Relaxed structures: Ba2ZrTiO6

In Ba2ZrTiO6, every Ti atom was replaced by Sn, Hf or Pb. Each began in the structure of Ba2ZrTiO6, and the atoms and the lattice relaxed within its symmetry.

Ba2ZrSnO6 (P4/mmm), relaxed in PBE (VASP):
{"group": "P4/mmm", "cell": {"a": 4.224, "c": 8.377}, "sites": [["Ba", "2h", 0.5, 0.5, 0.2469], ["O", "2e", 0, 0.5, 0.5], ["O", "2f", 0, 0.5, 0], ["O", "2g", 0, 0, 0.248], ["Sn", "1a", 0, 0, 0], ["Zr", "1b", 0, 0, 0.5]]}

Ba2ZrPbO6 (P4/mmm), unstable to distortion according to a learned potential, relaxed in PBE (VASP):
{"group": "P4/mmm", "cell": {"a": 4.294, "c": 8.55}, "sites": [["Ba", "2h", 0.5, 0.5, 0.2521], ["O", "2e", 0, 0.5, 0.5], ["O", "2f", 0, 0.5, 0], ["O", "2g", 0, 0, 0.2566], ["Pb", "1a", 0, 0, 0], ["Zr", "1b", 0, 0, 0.5]]}

Ba2ZrPbO6 (Pmmm), held on the lattice of Ba2ZrTiO6, relaxed in PBE (VASP):
{"group": "Pmmm", "cell": {"a": 4.148, "b": 4.229, "c": 8.197}, "sites": [["Ba", "2t", 0.5, 0.5, 0.251], ["O", "1b", 0.5, 0, 0], ["O", "1d", 0.5, 0, 0.5], ["O", "1e", 0, 0.5, 0], ["O", "1g", 0, 0.5, 0.5], ["O", "2q", 0, 0, 0.2547], ["Pb", "1a", 0, 0, 0], ["Zr", "1c", 0, 0, 0.5]]}
